Cubic NiAg2Al from first principles

NiAg2Al was derived from NiCu2Al (F-43m; itself made from Cu3Al by substitution) by replacing Cu by Ag.

Structure relaxed by PBEsol in a DFT program. Relaxed separately: the machine-learned potential PET-OMat-S and r2SCAN.

Computing times, on virtual CPUs of a shared Intel Xeon (Granite Rapids) server
Method | k-points | One run
PBEsol | 12×12×12 | 38 s on 1 CPU
r2SCAN | 12×12×12 | 30 s on 1 CPU
PET-OMat-S | n/a | under 1 s on 1 CPU
One run is the wall time to compute the 4-atom cell from scratch, at fixed geometry with those k-points, plus any analysis of its bands, orbitals and charges, which differs between methods.

A machine-learned potential finds that this structure, once disturbed, distorts and gains at least 22 meV per atom. The density of states is a broadened average over interpolated bands, and can be 20% or more from the value at the Fermi level itself. The properties listed below are for a state with no moment on Ni. The Fermi velocity is from interpolated bands, which at times puts it 10 to 20% too low.

{"space_group": "F-43m (No. 216)", "abc_angstrom": [6.139, 6.139, 6.139], "angles": [90, 90, 90], "sites": [["Al", "4a", 0, 0, 0], ["Ni", "4c", 0.25, 0.25, 0.25], ["Ag", "4b", 0, 0, 0.5], ["Ag", "4d", 0.25, 0.25, 0.75]]}

At 0 K, PBEsol finds almost no stiffness against one strain, though r2SCAN finds no imaginary vibration at the zone centre.

Property | PBEsol | PET-OMat-S | r2SCAN
Formation energy (eV/atom) | −0.072 | −0.053 | n/a
Volume per atom (Å³) | 14.46 | 15.10 | 14.72
Bulk modulus (GPa) | n/a | n/a | 135
Density of states at E_F (states/eV per atom) | 0.41 | n/a | 0.40
Shear modulus (GPa) | n/a | n/a | 14
Highest phonon at Γ (cm⁻¹) | 233 | 219 | 231
Mean Fermi velocity (10⁵ m/s) | 8.6 | n/a | 8.9

It has no band gap in PBEsol.